Relaxed structures: GeC

Hydrostatic pressure was applied to GeC. The atoms and the lattice relaxed at each pressure.

GeC (R-3m), unstable to distortion according to a learned potential, relaxed in PBE+D3(BJ) (VASP) (doubtful):
{"group": "R-3m", "cell": {"a": 3.227, "c": 20.609}, "sites": [["C", "6c", 0, 0, 0.2481], ["Ge", "6c", 0, 0, 0.0846]]}

GeC (R-3m), at 1.5 GPa, relaxed in PBE+D3(BJ) (VASP) (doubtful):
{"group": "R-3m", "cell": {"a": 3.221, "c": 19.765}, "sites": [["C", "6c", 0, 0, 0.2474], ["Ge", "6c", 0, 0, 0.0853]]}

GeC (R-3m), at 3 GPa, relaxed in PBE+D3(BJ) (VASP) (doubtful):
{"group": "R-3m", "cell": {"a": 3.216, "c": 19.103}, "sites": [["C", "6c", 0, 0, 0.2468], ["Ge", "6c", 0, 0, 0.0863]]}

GeC (R-3m), at 4.5 GPa, relaxed in PBE+D3(BJ) (VASP) (doubtful):
{"group": "R-3m", "cell": {"a": 3.212, "c": 18.551}, "sites": [["C", "6c", 0, 0, 0.2464], ["Ge", "6c", 0, 0, 0.087]]}

GeC (R-3m), at 6 GPa, relaxed in PBE+D3(BJ) (VASP) (doubtful):
{"group": "R-3m", "cell": {"a": 3.21, "c": 18.074}, "sites": [["C", "6c", 0, 0, 0.2456], ["Ge", "6c", 0, 0, 0.0888]]}
